Relaxed structures: Cu2GeSTe2

Superlattices of Cu2GeSTe2 and Cu2SnSTe2 were built with (010) interfaces. Each has n planes of Ge and then n of Sn, and n was varied. Indices refer to the conventional cell of the ordered crystal (Imm2). Each stands free: its atoms and lattice relaxed, so the two kinds of layer share one in-plane lattice. The two pure crystals are given unstrained, in the same structure.

Cu2GeSTe2 (Imm2), relaxed in PBEsol:
{"group": "Imm2", "cell": {"a": 4.165, "b": 12.174, "c": 5.491}, "sites": [["Cu", "4d", 0, 0.3496, 0.001], ["Ge", "2a", 0, 0, 0.0456], ["S", "2b", 0, 0.5, 0.7691], ["Te", "4d", 0, 0.1716, 0.7571]]}

Cu2GeSTe2 (Imm2), relaxed in HSE06:
{"group": "Imm2", "cell": {"a": 4.102, "b": 12.338, "c": 5.683}, "sites": [["Cu", "4d", 0, 0.3514, 0.0024], ["Ge", "2a", 0, 0, 0.0304], ["S", "2b", 0, 0.5, 0.7602], ["Te", "4d", 0, 0.1703, 0.7678]]}

Cu4SnGeS2Te4 (Pmm2), 1 + 1 superlattice, relaxed in PBEsol:
{"group": "Pmm2", "cell": {"a": 4.199, "b": 12.332, "c": 5.578}, "sites": [["Cu", "2g", 0, 0.3558, 0.9974], ["Cu", "2h", 0.5, 0.1586, 0.4983], ["Ge", "1d", 0.5, 0.5, 0.4551], ["S", "1b", 0, 0.5, 0.2391], ["S", "1c", 0.5, 0, 0.6946], ["Sn", "1a", 0, 0, 0.9609], ["Te", "2g", 0, 0.1831, 0.2505], ["Te", "2h", 0.5, 0.3321, 0.748]]}

Cu4SnGeS2Te4 (Pmm2), 1 + 1 superlattice, relaxed in HSE06:
{"group": "Pmm2", "cell": {"a": 4.146, "b": 12.499, "c": 5.762}, "sites": [["Cu", "2g", 0, 0.3575, 0.9963], ["Cu", "2h", 0.5, 0.1573, 0.4972], ["Ge", "1d", 0.5, 0.5, 0.4704], ["S", "1b", 0, 0.5, 0.2474], ["S", "1c", 0.5, 0, 0.7096], ["Sn", "1a", 0, 0, 0.9714], ["Te", "2g", 0, 0.1805, 0.2386], ["Te", "2h", 0.5, 0.3334, 0.7376]]}

Cu4SnGeS2Te4 (Pmn21), 2 + 2 superlattice, relaxed in PBEsol:
{"group": "Pmn2_1", "cell": {"a": 4.201, "b": 24.68, "c": 5.574}, "sites": [["Cu", "2a", 0, 0.0501, 0.0038], ["Cu", "2a", 0, 0.2077, 0.0022], ["Cu", "2a", 0, 0.5485, 0.0001], ["Cu", "2a", 0, 0.694, 0.0021], ["Ge", "2a", 0, 0.378, 0.0446], ["S", "2a", 0, 0.1287, 0.8048], ["S", "2a", 0, 0.6217, 0.7623], ["Sn", "2a", 0, 0.8723, 0.0394], ["Te", "2a", 0, 0.2941, 0.7519], ["Te", "2a", 0, 0.4615, 0.7522], ["Te", "2a", 0, 0.7807, 0.7497], ["Te", "2a", 0, 0.9642, 0.7488]]}

Cu4SnGeS2Te4 (Pmn21), 2 + 2 superlattice, relaxed in HSE06:
{"group": "Pmn2_1", "cell": {"a": 4.152, "b": 25.012, "c": 5.75}, "sites": [["Cu", "2a", 0, 0.0506, 0.0058], ["Cu", "2a", 0, 0.2067, 0.0034], ["Cu", "2a", 0, 0.5495, 0.0011], ["Cu", "2a", 0, 0.6933, 0.0035], ["Ge", "2a", 0, 0.3777, 0.0286], ["S", "2a", 0, 0.1282, 0.7905], ["S", "2a", 0, 0.6219, 0.753], ["Sn", "2a", 0, 0.8723, 0.029], ["Te", "2a", 0, 0.2944, 0.7621], ["Te", "2a", 0, 0.4609, 0.7623], ["Te", "2a", 0, 0.7821, 0.7613], ["Te", "2a", 0, 0.9627, 0.761]]}

Cu2SnSTe2 (Imm2), relaxed in PBEsol:
{"group": "Imm2", "cell": {"a": 4.235, "b": 12.492, "c": 5.669}, "sites": [["Cu", "4d", 0, 0.3466, 0.0028], ["S", "2b", 0, 0.5, 0.7985], ["Sn", "2a", 0, 0, 0.0386], ["Te", "4d", 0, 0.1789, 0.7441]]}

Cu2SnSTe2 (Imm2), relaxed in HSE06:
{"group": "Imm2", "cell": {"a": 4.225, "b": 12.663, "c": 5.792}, "sites": [["Cu", "4d", 0, 0.3481, 0.0051], ["S", "2b", 0, 0.5, 0.7834], ["Sn", "2a", 0, 0, 0.0284], ["Te", "4d", 0, 0.1763, 0.7544]]}
